Crystal record: Ta3ZrVN5 (P3m1)

Ta3ZrVN5 was modelled from Ta3NbVN5 (P3m1; itself made from TaN by substitution) by replacing Nb by Zr.

How was it computed?
The geometry is from r2SCAN (our DFT code, 500 eV cutoff) under symmetry constraints. Values from PBEsol (our DFT code) follow a separate relaxation.

Computing times, on virtual CPUs of a shared Intel Xeon server
Method | k-points | One run
r2SCAN (our DFT code) | 13×13×2 | 92 s on 1 CPU
PBEsol (our DFT code) | 13×13×2 | 76 s on 1 CPU
r2SCAN-L (VASP) | 13×13×2 | not given
r2SCAN+SOC (our DFT code) | 13×13×2 | 2.8 min on 1 CPU
HSE06 (our DFT code) | 12×12×2 | 75 s on 4 CPUs
HISS (our DFT code) | 12×12×2 | 1.7 min on 4 CPUs
PBEsol+DMFT (w2dynamics) | 16×16×4 | not given
One run is the wall time to compute the 10-atom cell from scratch, at fixed geometry with those k-points, plus any analysis of its bands, orbitals and charges, which differs between methods. DMFT's k-points and times are for primitive cells, which can have fewer atoms, and one run covers its bands and all the iterations of its loop.

The resistivity is only the part that phonons cause in a perfect, ordered crystal, by the Boltzmann equation with harmonic phonons and no thermal expansion. In tests, half of 74 compounds measured 1.1 to 2 times r2SCAN's value, or 1.2 to 2.1 times PBEsol's, in part from their defects. A quarter measured more, carbides often several times as much, and a few about a third less than was computed. Spin-orbit coupling is left out, and can matter with Ta: in tests with Ta, W, Re, Ir and Pt, leaving it out put the resistivity 4 to 36% low. The mean over directions is the inverse of the mean conductivity, and is near a polycrystal's value.

Where are the atoms?
Trigonal, P3m1 (No. 156), with a = 2.937 Å, c = 14.232 Å
N 1a (0, 0, 0.9883), 1a (0, 0, 0.2077), 1a (0, 0, 0.4062), 1a (0, 0, 0.6072), 1a (0, 0, 0.7905)
V 1b (1/3, 2/3, 0.6994)
Zr 1b (1/3, 2/3, 0.0979)
Ta 1b (1/3, 2/3, 0.3042), 1b (1/3, 2/3, 0.5072), 1b (1/3, 2/3, 0.8914)

What is known of its stability?
At 0 K, r2SCAN finds no imaginary vibration in a supercell of 500 atoms.

What does the calculation predict?
Property | Method and value
Formation energy (eV/atom) | r2SCAN gives −1.317, PBEsol gives −1.326
Volume per atom (Å³) | r2SCAN gives 10.63, PBEsol gives 10.46
Resistivity from phonons at 300 K (mean over directions), in μΩ cm | r2SCAN gives 30.2, PBEsol gives 25.9
Bulk modulus (GPa) | PBEsol gives 325

It has no band gap in r2SCAN, and the states at the Fermi level are mainly Ta d and Zr d. It has none in HSE06 or HISS either. Dynamical mean-field theory (PBEsol+DMFT in w2dynamics; U = 5.8 eV and J = 0.64 eV on V d; a static U of 6 eV on N p) describes the paramagnet at 600 K. Such results depend on U and J, and some true Mott insulators stay metals. The paramagnet is a Fermi liquid. It has a mass enhancement of 1.0 and no large unscreened d moment.